Relaxed structures: Pt3Sb2

Films of Pt3Sb2 with (110) faces were cut to different thicknesses. Each has the bulk's composition, and bare surfaces. The in-plane lattice was held at the bulk's, and all atoms relaxed.

Pt3Sb2 (Ibam), relaxed in r2SCAN:
{"group": "Ibam", "cell": {"a": 6.538, "b": 11.013, "c": 5.362}, "sites": [["Pt", "4a", 0, 0, 0.25], ["Pt", "8j", 0.1291, 0.3897, 0.5], ["Sb", "8j", 0.2399, 0.1542, 0.5]]}

Pt3Sb2 (Ibam), relaxed in PBEsol:
{"group": "Ibam", "cell": {"a": 6.46, "b": 10.991, "c": 5.327}, "sites": [["Pt", "4a", 0, 0, 0.25], ["Pt", "8j", 0.1298, 0.3926, 0.5], ["Sb", "8j", 0.2381, 0.1568, 0.5]]}

The (110) surface of Pt3Sb2 (Ibam), 11.1 Å film, relaxed in r2SCAN:
20
Lattice="6.942 -0.0047 0 -2.0674 4.9474 0 0 0 23.8887" pbc="T T F"
Sb 2.08 3.775 6.878
Pt 2.273 0.95 7.015
Pt -0.183 2.829 7.856
Sb 0.098 0.041 7.965
Pt 3.481 0.01 9.243
Pt 2.453 2.47 9.243
Sb 5.048 2.109 9.667
Pt 4.032 4.591 10.528
Sb 1.384 3.484 11.463
Pt 3.167 1.323 11.828
Pt -1.009 2.484 12.06
Sb 0.774 0.323 12.426
Pt 3 4.159 13.361
Sb 4.052 1.693 14.222
Pt -0.295 1.337 14.645
Pt -1.323 3.798 14.645
Sb 2.059 3.766 15.923
Pt 2.341 0.978 16.032
Pt -0.115 2.857 16.874
Sb 0.077 0.032 17.011

The (110) surface of Pt3Sb2 (Ibam), 11.1 Å film, relaxed in PBEsol:
20
Lattice="6.9083 -0.0001 0 -2.0541 4.9155 0 0 0 23.8887" pbc="T T F"
Sb 2.163 3.791 6.894
Pt 2.326 0.972 7.033
Pt -0.088 2.85 7.899
Sb 0.156 0.065 8.027
Pt 3.492 0.023 9.26
Pt 2.47 2.468 9.26
Sb 5.07 2.118 9.658
Pt 3.994 4.556 10.557
Sb 1.357 3.454 11.473
Pt 3.185 1.331 11.808
Pt 5.873 2.454 12.081
Sb 0.793 0.331 12.415
Pt 3.01 4.145 13.332
Sb 3.988 1.667 14.231
Pt -0.32 1.317 14.628
Pt -1.342 3.762 14.628
Sb 1.994 3.72 15.861
Pt 2.237 0.935 15.99
Pt -0.176 2.813 16.855
Sb 4.84 4.91 16.994

The (110) surface of Pt3Sb2 (Ibam), 16.7 Å film, relaxed in r2SCAN:
30
Lattice="6.942 -0.0047 0 -2.0674 4.9474 0 0 0 29.4575" pbc="T T F"
Sb 2.015 3.748 6.807
Pt 2.206 0.922 6.954
Pt -0.229 2.81 7.866
Sb 0.039 0.016 7.956
Pt 2.413 2.448 9.179
Pt 1.37 4.944 9.179
Sb 4.997 2.088 9.676
Pt 4.023 4.587 10.527
Sb 1.334 3.463 11.359
Pt 3.144 1.314 11.795
Pt 5.905 2.468 12.049
Sb 0.738 0.309 12.469
Pt 2.939 4.134 13.264
Sb 3.982 1.664 14.243
Pt -0.356 1.295 14.729
Pt -1.396 3.784 14.729
Sb 1.209 3.411 15.215
Pt 2.252 0.941 16.193
Sb 4.453 4.766 16.989
Pt -0.714 2.607 17.409
Pt 2.047 3.761 17.663
Sb 3.857 1.612 18.099
Pt 1.168 0.488 18.931
Sb 0.194 2.987 19.781
Pt 3.821 0.13 20.278
Pt 2.778 2.627 20.278
Sb 0.277 0.116 21.501
Pt 5.42 2.265 21.592
Pt 2.984 4.153 22.504
Sb 3.176 1.327 22.65

The (110) surface of Pt3Sb2 (Ibam), 16.7 Å film, relaxed in PBEsol:
30
Lattice="6.9083 -0.0001 0 -2.0541 4.9155 0 0 0 29.4575" pbc="T T F"
Sb 2.152 3.786 6.858
Pt 2.303 0.962 7.006
Pt -0.088 2.85 7.932
Sb 0.14 0.059 8.046
Pt 3.486 0.026 9.23
Pt 2.468 2.462 9.23
Sb 5.061 2.115 9.686
Pt 4.004 4.56 10.578
Sb 1.326 3.441 11.396
Pt 3.186 1.331 11.803
Pt 5.871 2.453 12.096
Sb 0.78 0.326 12.483
Pt 2.961 4.124 13.265
Sb 3.952 1.652 14.272
Pt -0.353 1.286 14.729
Pt -1.387 3.761 14.729
Sb 1.216 3.395 15.186
Pt 2.208 0.923 16.193
Sb 4.389 4.721 16.975
Pt -0.702 2.594 17.362
Pt 1.983 3.716 17.655
Sb 3.843 1.606 18.061
Pt 1.165 0.487 18.879
Sb 0.108 2.932 19.771
Pt 3.737 0.105 20.228
Pt 2.701 2.585 20.228
Sb 0.175 0.073 21.411
Pt 5.257 2.197 21.526
Pt 2.866 4.085 22.451
Sb 3.017 1.261 22.6

The (110) surface of Pt3Sb2 (Ibam), 22.3 Å film, relaxed in r2SCAN:
40
Lattice="6.942 -0.0047 0 -2.0674 4.9474 0 0 0 35.0264" pbc="T T F"
Sb 2.019 3.749 6.79
Pt 2.212 0.924 6.932
Pt -0.233 2.808 7.832
Sb 0.043 0.018 7.928
Pt 2.41 2.447 9.158
Pt 1.367 4.942 9.158
Sb 4.992 2.086 9.64
Pt 4 4.577 10.494
Sb 1.314 3.455 11.339
Pt 3.119 1.303 11.772
Pt 5.883 2.459 12.014
Sb 0.716 0.299 12.436
Pt 2.909 4.121 13.254
Sb 3.938 1.646 14.222
Pt -0.394 1.285 14.686
Pt -1.43 3.764 14.686
Sb 1.168 3.394 15.202
Pt 2.241 0.936 16.177
Sb 4.402 4.745 16.909
Pt -0.725 2.603 17.393
Pt 2.007 3.744 17.633
Sb 3.822 1.597 18.118
Pt 1.109 0.463 18.849
Sb 0.114 2.953 19.824
Pt 3.744 0.115 20.341
Pt 2.712 2.583 20.341
Sb 4.286 4.697 20.804
Pt 5.315 2.221 21.773
Sb 2.633 1.1 22.59
Pt 2.341 3.884 23.012
Pt 0.23 0.096 23.255
Sb -0.032 2.892 23.688
Pt 4.224 1.765 24.533
Sb 3.232 4.256 25.386
Pt -0.085 1.405 25.868
Pt -1.128 3.9 25.868
Sb 3.306 1.382 27.099
Pt 1.515 3.539 27.194
Pt 1.137 0.475 28.094
Sb -0.737 2.598 28.237

The (110) surface of Pt3Sb2 (Ibam), 22.3 Å film, relaxed in PBEsol:
40
Lattice="6.9083 -0.0001 0 -2.0541 4.9155 0 0 0 35.0264" pbc="T T F"
Sb 2.151 3.786 6.865
Pt 2.307 0.964 7.007
Pt -0.096 2.847 7.92
Sb 0.147 0.061 8.047
Pt 3.485 0.024 9.233
Pt 2.466 2.462 9.233
Sb 5.055 2.112 9.676
Pt 3.995 4.557 10.571
Sb 1.318 3.438 11.402
Pt 3.168 1.324 11.808
Pt 5.857 2.448 12.085
Sb 0.768 0.321 12.477
Pt 2.948 4.119 13.277
Sb 3.929 1.642 14.276
Pt -0.371 1.285 14.713
Pt -1.401 3.749 14.713
Sb 1.198 3.388 15.202
Pt 2.213 0.925 16.199
Sb 4.362 4.71 16.921
Pt -0.698 2.595 17.372
Pt 1.977 3.713 17.654
Sb 3.826 1.599 18.105
Pt 1.121 0.469 18.827
Sb 0.082 2.921 19.825
Pt 3.705 0.109 20.314
Pt 2.681 2.56 20.314
Sb 4.26 4.667 20.751
Pt 5.24 2.19 21.749
Sb 2.566 1.072 22.55
Pt 2.331 3.861 22.942
Pt 0.166 0.069 23.218
Sb -0.038 2.871 23.625
Pt 4.193 1.752 24.455
Sb 3.134 4.196 25.35
Pt -0.15 1.369 25.793
Pt -1.186 3.846 25.793
Sb 3.187 1.332 26.979
Pt 1.376 3.462 27.106
Pt 1.027 0.429 28.019
Sb -0.871 2.523 28.161
